Crystal record: Ga2B2N3As (R3m)

This crystal was built from Ga2B2N3P (R3m; itself made from BN by substitution) by replacing P by As.

Structure relaxed by r2SCAN in the program VASP. Relaxed separately: the machine-learned potential PET-OMAD-S.

Computing times, on virtual CPUs of a shared Intel Xeon server
Method | k-points | One run
r2SCAN (VASP) | 14×14×14 | 4.2 min on 4 CPUs
PET-OMAD-S | n/a | under 1 s on 1 CPU
One run is the wall time to compute the 8-atom cell from scratch, at fixed geometry with those k-points, plus any analysis of its bands, orbitals and charges, which differs between methods.

A machine-learned potential finds that this structure, once disturbed, distorts and gains at least 150 meV per atom.

The crystal is trigonal (R3m). Its primitive cell in POSCAR format:
Ga2B2N3As
1.0
1.5602 2.7024 0
-1.5602 2.7024 0
0 -1.8016 10.1701
B N As Ga
2 3 1 2
Direct
0.0022 0.0022 0.0067
0.2669 0.2669 0.8007
0.3178 0.3178 0.9535
0.8036 0.8036 0.4108
0.0511 0.0511 0.1533
0.5734 0.5734 0.7203
0.4942 0.4942 0.4826
0.7407 0.7407 0.2221

Method | Formation energy (eV/atom) | Volume per atom (Å³)
r2SCAN | −0.362 | 10.72
PET-OMAD-S | −0.350 | 10.59

It has no band gap in r2SCAN.

At 0 K, PET-OMAD-S finds it unstable against strain.